Relaxed structures: SnC

The amount of B in SnC was varied, by putting it in place of one Sn atom in cells of 32, 16 and 8 atoms. In each cell the atoms and the lattice relaxed.

B substituting for Sn in SnC (F-43m), 6.25% B, relaxed in PBE (GPAW):
{"group": "I-43m", "cell": {"a": 10.002}, "sites": [["B", "2a", 0, 0, 0], ["C", "8c", 0.1029, 0.1029, 0.1029], ["C", "24g", 0.124, 0.372, 0.372], ["Sn", "6b", 0, 0, 0.5], ["Sn", "24g", 0, 0.2434, 0.2434]]}

B substituting for Sn in SnC (F-43m), 12.5% B, spin-polarized, relaxed in PBE (GPAW):
{"group": "F-43m", "cell": {"a": 9.875}, "sites": [["B", "4d", 0.25, 0.25, 0.75], ["C", "16e", 0.1247, 0.1247, 0.1247], ["C", "16e", 0.1429, 0.1429, 0.6429], ["Sn", "4c", 0.25, 0.25, 0.25], ["Sn", "24f", 0, 0, 0.2516]]}

B substituting for Sn in SnC (F-43m), 25% B, spin-polarized, relaxed in PBE (GPAW):
{"group": "P-43m", "cell": {"a": 4.769}, "sites": [["B", "1b", 0.5, 0.5, 0.5], ["C", "4e", 0.2883, 0.2883, 0.2883], ["Sn", "3d", 0, 0, 0.5]]}
